Cu2VAlO4 (P-3m1)

This crystal was derived from Cu2FeAlO4 (P-3m1) by replacing Fe by V.

How was it computed?
Structure relaxed by r2SCAN in the program VASP. Relaxed separately: PBEsol (VASP) and the machine-learned potential CHGNet 0.3.0.

Computing times, on virtual CPUs of a shared Intel Xeon server
Method | k-points | One run
r2SCAN (VASP) | 16×16×4 | not given
r2SCAN (GPAW) | 16×16×4 | 6.8 min on 8 CPUs
PBEsol (VASP) | 16×16×4 | not given
MS-PBEl (VASP) | 16×16×4 | not given
HSE06 (VASP) | 9×9×2 | not given
CHGNet 0.3.0 | n/a | under 1 s on 1 CPU
PBEsol+DMFT (w2dynamics) | 20×20×4 | not given
One run is the wall time to compute the 8-atom cell from scratch, at fixed geometry with those k-points, plus any analysis of its bands, orbitals and charges, which differs between methods. DMFT's k-points and times are for primitive cells, which can have fewer atoms, and one run covers its bands and all the iterations of its loop.

r2SCAN tends to overstate a metal's moments. The density of states is a broadened average over interpolated bands, and can be 20% or more from the value at the Fermi level itself. Bulk Cu2VAlO4 was computed with parallel spins. At its relaxed geometry under PBEsol, the lower of two antiparallel starts ends within 15 meV per magnetic atom, so the true order is left open. That test may not hold for r2SCAN, which finds much larger moments.

Where are the atoms?
The crystal is trigonal (P-3m1). Its primitive cell in extended XYZ format, in Å:
8
Lattice="-2.8858 0 0 1.4429 0 -2.4991 0 -11.5414 0" pbc="T T T"
O 0 -1.103 -1.666
O -1.443 -10.439 -0.833
O 0 -4.819 -1.666
O -1.443 -6.722 -0.833
Al 0 -5.771 0
V 0 0 0
Cu 0 -2.95 -1.666
Cu -1.443 -8.592 -0.833

What is known of its stability?
At 0 K, CHGNet 0.3.0 finds no imaginary vibration in a supercell of 32 atoms.

What does the calculation predict?
Formation energy (eV/atom): r2SCAN gives −2.095
Spin moment per atom (μB): r2SCAN gives 0.25, PBEsol gives 0.03
Volume per atom (Å³): r2SCAN gives 10.40, CHGNet 0.3.0 gives 10.93
Bulk modulus (GPa): CHGNet 0.3.0 gives 137
Density of states at E_F (states/eV per atom): r2SCAN gives 0.29, PBEsol gives 0.30

It has no band gap in r2SCAN, and the states at the Fermi level are mainly V d. Dynamical mean-field theory (PBEsol+DMFT in w2dynamics; U = 5.8 eV and J = 0.64 eV on V d; a static U of 8 eV on O p) describes the paramagnet at 600 K. Such results depend on U and J, and some true Mott insulators stay metals. The paramagnet is a metal whose quasiparticles are damped, so its mass enhancement is rough. It has a mass enhancement of 3.6 and unscreened d moments of up to 1.6 μB.